Relaxed structures: WTaSe4

One point defect at a time was put into WTaSe4: Se vacancy (next to 3 W); Se-on-Ta antisite. The perfect cell has 24 atoms. Its lattice was held, and the atoms relaxed.

A neutral Se vacancy (next to 3 W) in WTaSe4 (P-6m2), 24-atom cell, relaxed in rev-vdW-DF2 (VASP):
{"group": "P3m1", "cell": {"a": 6.752, "c": 12.97}, "sites": [["Se", "1a", 0, 0, 0.8689], ["Se", "1c", "2/3", "1/3", 0.3678], ["Se", "1c", "2/3", "1/3", 0.6316], ["Se", "3d", 0.0066, 0.5033, 0.8743], ["Se", "3d", 0.1667, 0.3333, 0.6312], ["Se", "3d", 0.1667, 0.3334, 0.3681], ["Se", "3d", 0.5008, 0.0016, 0.1274], ["Ta", "1a", 0, 0, 0.4997], ["Ta", "3d", 0.5002, 0.0005, 0.4999], ["W", "1c", "2/3", "1/3", 0], ["W", "3d", 0.1596, 0.3191, 0.0005]]}

A neutral Se-on-Ta antisite in WTaSe4 (P-6m2), 24-atom cell, relaxed in rev-vdW-DF2 (VASP):
{"group": "Amm2", "cell": {"a": 12.97, "b": 6.752, "c": 11.694}, "sites": [["Se", "2a", 0, 0, 0.1087], ["Se", "4c", 0.1286, 0, 0.838], ["Se", "4c", 0.1326, 0, 0.3465], ["Se", "4c", 0.3721, 0, 0.1706], ["Se", "4c", 0.3724, 0, 0.6704], ["Se", "8f", 0.1399, 0.2338, 0.5884], ["Se", "8f", 0.3719, 0.2498, 0.9202], ["Ta", "2a", 0, 0, 0.6658], ["Ta", "4d", 0, 0.2416, 0.4261], ["W", "2b", 0.5, 0, 0.3373], ["W", "2b", 0.5, 0, 0.8373], ["W", "4e", 0.5, 0.2496, 0.0868]]}
